Relaxed structures: Li2MgSnSe4

In Li2MgSnSe4, every Se atom was replaced by S or Te. Each began in the structure of Li2MgSnSe4, and the atoms and the lattice relaxed within its symmetry.

Li2MgSnSe4 (P2/m), relaxed in mBEEF (VASP):
{"group": "P2/m", "cell": {"a": 6.677, "b": 3.875, "c": 6.796, "beta": 109.26}, "sites": [["Li", "1a", 0, 0, 0], ["Li", "1e", 0.5, 0.5, 0], ["Mg", "1f", 0, 0.5, 0.5], ["Se", "2m", 0.2564, 0, 0.7342], ["Se", "2n", 0.2474, 0.5, 0.2518], ["Sn", "1g", 0.5, 0, 0.5]]}

Li2MgSnSe4 (P2/m), relaxed in HISS (our DFT code):
{"group": "P2/m", "cell": {"a": 6.674, "b": 3.865, "c": 6.799, "beta": 109.11}, "sites": [["Li", "1a", 0, 0, 0], ["Li", "1e", 0.5, 0.5, 0], ["Mg", "1f", 0, 0.5, 0.5], ["Se", "2m", 0.2585, 0, 0.7323], ["Se", "2n", 0.251, 0.5, 0.2549], ["Sn", "1g", 0.5, 0, 0.5]]}

Li2MgSnSe4 (P2/m), relaxed in vdW-DF2 (SIESTA):
{"group": "P2/m", "cell": {"a": 6.98, "b": 4.057, "c": 7.042, "beta": 109.58}, "sites": [["Li", "1a", 0, 0, 0], ["Li", "1e", 0.5, 0.5, 0], ["Mg", "1f", 0, 0.5, 0.5], ["Se", "2m", 0.249, 0, 0.7393], ["Se", "2n", 0.2374, 0.5, 0.245], ["Sn", "1g", 0.5, 0, 0.5]]}

Li2MgSnS4 (P2/m), relaxed in PBEsol (our DFT code):
{"group": "P2/m", "cell": {"a": 6.335, "b": 3.676, "c": 6.406, "beta": 108.9}, "sites": [["Li", "1a", 0, 0, 0], ["Li", "1e", 0.5, 0.5, 0], ["Mg", "1f", 0, 0.5, 0.5], ["S", "2m", 0.2548, 0, 0.7368], ["S", "2n", 0.2513, 0.5, 0.2523], ["Sn", "1g", 0.5, 0, 0.5]]}

Li2MgSnS4 (P2/m), relaxed in HSE06 (our DFT code):
{"group": "P2/m", "cell": {"a": 6.359, "b": 3.688, "c": 6.457, "beta": 108.94}, "sites": [["Li", "1a", 0, 0, 0], ["Li", "1e", 0.5, 0.5, 0], ["Mg", "1f", 0, 0.5, 0.5], ["S", "2m", 0.2561, 0, 0.7327], ["S", "2n", 0.2533, 0.5, 0.256], ["Sn", "1g", 0.5, 0, 0.5]]}

Li2MgSnS4 (P2/m), relaxed in HISS (our DFT code):
{"group": "P2/m", "cell": {"a": 6.342, "b": 3.677, "c": 6.438, "beta": 108.93}, "sites": [["Li", "1a", 0, 0, 0], ["Li", "1e", 0.5, 0.5, 0], ["Mg", "1f", 0, 0.5, 0.5], ["S", "2m", 0.2571, 0, 0.7315], ["S", "2n", 0.2549, 0.5, 0.2578], ["Sn", "1g", 0.5, 0, 0.5]]}

Li2MgSnS4 (P2/m), relaxed in vdW-DF2 (SIESTA):
{"group": "P2/m", "cell": {"a": 6.6, "b": 3.844, "c": 6.662, "beta": 109.29}, "sites": [["Li", "1a", 0, 0, 0], ["Li", "1e", 0.5, 0.5, 0], ["Mg", "1f", 0, 0.5, 0.5], ["S", "2m", 0.2517, 0, 0.7352], ["S", "2n", 0.2432, 0.5, 0.249], ["Sn", "1g", 0.5, 0, 0.5]]}

Li2MgSnTe4 (P2/m), relaxed in PBEsol (our DFT code):
{"group": "P2/m", "cell": {"a": 7.238, "b": 4.1, "c": 7.286, "beta": 108.94}, "sites": [["Li", "1a", 0, 0, 0], ["Li", "1e", 0.5, 0.5, 0], ["Mg", "1f", 0, 0.5, 0.5], ["Sn", "1g", 0.5, 0, 0.5], ["Te", "2m", 0.2503, 0, 0.7479], ["Te", "2n", 0.2414, 0.5, 0.2437]]}

Li2MgSnTe4 (P2/m), relaxed in mBEEF (VASP):
{"group": "P2/m", "cell": {"a": 7.255, "b": 4.14, "c": 7.44, "beta": 109.84}, "sites": [["Li", "1a", 0, 0, 0], ["Li", "1e", 0.5, 0.5, 0], ["Mg", "1f", 0, 0.5, 0.5], ["Sn", "1g", 0.5, 0, 0.5], ["Te", "2m", 0.2576, 0, 0.7369], ["Te", "2n", 0.2376, 0.5, 0.2483]]}

Li2MgSnTe4 (P2/m), relaxed in HSE06 (our DFT code):
{"group": "P2/m", "cell": {"a": 7.246, "b": 4.166, "c": 7.4, "beta": 109.15}, "sites": [["Li", "1a", 0, 0, 0], ["Li", "1e", 0.5, 0.5, 0], ["Mg", "1f", 0, 0.5, 0.5], ["Sn", "1g", 0.5, 0, 0.5], ["Te", "2m", 0.2572, 0, 0.7366], ["Te", "2n", 0.2434, 0.5, 0.2491]]}

Li2MgSnTe4 (P2/m), relaxed in HISS (our DFT code):
{"group": "P2/m", "cell": {"a": 7.248, "b": 4.182, "c": 7.417, "beta": 109.42}, "sites": [["Li", "1a", 0, 0, 0], ["Li", "1e", 0.5, 0.5, 0], ["Mg", "1f", 0, 0.5, 0.5], ["Sn", "1g", 0.5, 0, 0.5], ["Te", "2m", 0.2615, 0, 0.7319], ["Te", "2n", 0.2434, 0.5, 0.2507]]}

Li2MgSnTe4 (P2/m), relaxed in vdW-DF2 (SIESTA):
{"group": "P2/m", "cell": {"a": 7.612, "b": 4.402, "c": 7.626, "beta": 110.3}, "sites": [["Li", "1a", 0, 0, 0], ["Li", "1f", 0, 0.5, 0.5], ["Mg", "1e", 0.5, 0.5, 0], ["Sn", "1g", 0.5, 0, 0.5], ["Te", "2m", 0.2512, 0, 0.7544], ["Te", "2n", 0.2393, 0.5, 0.2295]]}

Li2MgSnS4 (P2/m), held on the lattice of Li2MgSnSe4, relaxed in r2SCAN (our DFT code):
{"group": "P2/m", "cell": {"a": 6.702, "b": 3.887, "c": 6.822, "beta": 108.98}, "sites": [["Li", "1a", 0, 0, 0], ["Li", "1e", 0.5, 0.5, 0], ["Mg", "1f", 0, 0.5, 0.5], ["S", "2m", 0.2567, 0, 0.7168], ["S", "2n", 0.2601, 0.5, 0.2685], ["Sn", "1g", 0.5, 0, 0.5]]}

Li2MgSnS4 (P2/m), held on the lattice of Li2MgSnSe4, relaxed in PBEsol (our DFT code):
{"group": "P2/m", "cell": {"a": 6.657, "b": 3.853, "c": 6.74, "beta": 108.95}, "sites": [["Li", "1a", 0, 0, 0], ["Li", "1e", 0.5, 0.5, 0], ["Mg", "1f", 0, 0.5, 0.5], ["S", "2m", 0.2563, 0, 0.7204], ["S", "2n", 0.2591, 0.5, 0.2655], ["Sn", "1g", 0.5, 0, 0.5]]}

Li2MgSnS4 (P2/m), held on the lattice of Li2MgSnSe4, relaxed in HSE06 (our DFT code):
{"group": "P2/m", "cell": {"a": 6.688, "b": 3.874, "c": 6.811, "beta": 109.12}, "sites": [["Li", "1a", 0, 0, 0], ["Li", "1e", 0.5, 0.5, 0], ["Mg", "1f", 0, 0.5, 0.5], ["S", "2m", 0.2585, 0, 0.7157], ["S", "2n", 0.2604, 0.5, 0.2689], ["Sn", "1g", 0.5, 0, 0.5]]}

Li2MgSnS4 (P2/m), held on the lattice of Li2MgSnSe4, relaxed in HISS (our DFT code):
{"group": "P2/m", "cell": {"a": 6.674, "b": 3.865, "c": 6.799, "beta": 109.11}, "sites": [["Li", "1a", 0, 0, 0], ["Li", "1e", 0.5, 0.5, 0], ["Mg", "1f", 0, 0.5, 0.5], ["S", "2m", 0.2598, 0, 0.714], ["S", "2n", 0.2622, 0.5, 0.2708], ["Sn", "1g", 0.5, 0, 0.5]]}

Li2MgSnS4 (P2/m), held on the lattice of Li2MgSnSe4, relaxed in vdW-DF2 (SIESTA):
{"group": "P2/m", "cell": {"a": 6.981, "b": 4.058, "c": 7.042, "beta": 109.57}, "sites": [["Li", "1a", 0, 0, 0], ["Li", "1e", 0.5, 0.5, 0], ["Mg", "1f", 0, 0.5, 0.5], ["S", "2m", 0.2528, 0, 0.7199], ["S", "2n", 0.2474, 0.5, 0.2611], ["Sn", "1g", 0.5, 0, 0.5]]}
